Crystal record: Lu6In2N (Fm-3m)

This crystal was derived from Sc6In2N (Fm-3m) by replacing Sc by Lu.

We optimised the atoms and lattice with plane-wave PBEsol in VASP, keeping the symmetry. We then ran the hybrid HSE06 (VASP) on the result. For comparison we relaxed it with the machine-learned potential PET-OMat-S and r2SCAN (VASP).

Computing times, on virtual CPUs of a shared AMD EPYC server
Method | k-points | One run
PBEsol (VASP) | 6×6×6 | 2.7 min on 2 CPUs
r2SCAN (VASP) | 6×6×6 | 2.4 min on 8 CPUs
TM (VASP) | 6×6×6 | 12 min on 16 CPUs
HSE06 (VASP) | 6×6×6 | 70 min on 16 CPUs
PET-OMat-S | n/a | under 1 s on 1 CPU
One run is the wall time to compute the 9-atom cell from scratch, at fixed geometry with those k-points, plus any analysis of its bands, orbitals and charges, which differs between methods. HSE06 (VASP) takes its exact exchange from every second k-point along each axis.

HSE06 tends to make a metal's bands too wide and its moments too large, so a GGA is often nearer to measurement. The density of states is a broadened average over interpolated bands, and can be 20% or more from the value at the Fermi level itself.

{"space_group": "Fm-3m (No. 225)", "abc_angstrom": [9.314, 9.314, 9.314], "angles": [90, 90, 90], "sites": [["N", "4a", 0, 0, 0], ["Lu", "24e", 0, 0, 0.2465], ["In", "8c", 0.25, 0.25, 0.25]]}

Property | PBEsol | HSE06 | PET-OMat-S | r2SCAN
Formation energy (eV/atom) | −0.674 | n/a | −0.649 | −0.731
Volume per atom (Å³) | 22.45 | n/a | 23.53 | 23.27
Bulk modulus (GPa) | 73 | n/a | 68 | 71
Density of states at E_F (states/eV per atom) | 0.84 | 0.69 | n/a | 0.89
Shear modulus (GPa) | 47 | n/a | 44 | 42
Debye temperature from elasticity (K) | 247 | n/a | 241 | 235
Highest phonon at Γ (cm⁻¹) | n/a | n/a | 371 | 368

It has no band gap in PBEsol, and the states at the Fermi level are mainly Lu d. It has none in HSE06 either.

At 0 K, r2SCAN finds no imaginary vibration at the zone centre.